Relaxed structures: GeTe

In GeTe, one Te atom in 16 was replaced by S, Sb or I. All runs used one cell of 32 atoms, in which the atoms and the lattice relaxed.

S substituting for Te in GeTe (R3m), 1 in 16, relaxed in PBEsol (GPAW):
{"group": "R3m", "cell": {"a": 16.538, "c": 10.435}, "sites": [["Ge", "3a", 0, 0, 0.9987], ["Ge", "9b", 0.0004, 0.5002, 0.0008], ["Ge", "9b", 0.084, 0.168, 0.6688], ["Ge", "9b", 0.1517, 0.0759, 0.3399], ["Ge", "18c", 0.0821, 0.4147, 0.6665], ["S", "3a", 0, 0, 0.4591], ["Te", "9b", 0.0011, 0.5006, 0.4789], ["Te", "9b", 0.0839, 0.1678, 0.1433], ["Te", "9b", 0.1673, 0.0836, 0.8139], ["Te", "18c", 0.0855, 0.4187, 0.145]]}

I substituting for Te in GeTe (R3m), 1 in 16, relaxed in PBEsol (GPAW):
{"group": "R3m", "cell": {"a": 16.609, "c": 10.473}, "sites": [["Ge", "3a", 0, 0, 0.001], ["Ge", "9b", 0.0841, 0.1682, 0.6681], ["Ge", "9b", 0.1667, 0.3334, 0.3344], ["Ge", "9b", 0.1779, 0.089, 0.3236], ["Ge", "18c", 0.0016, 0.2505, 0.9982], ["I", "3a", 0, 0, 0.4813], ["Te", "9b", 0.0833, 0.1666, 0.1475], ["Te", "9b", 0.1666, 0.0833, 0.814], ["Te", "9b", 0.1668, 0.3336, 0.8159], ["Te", "18c", 0.0831, 0.4162, 0.147]]}
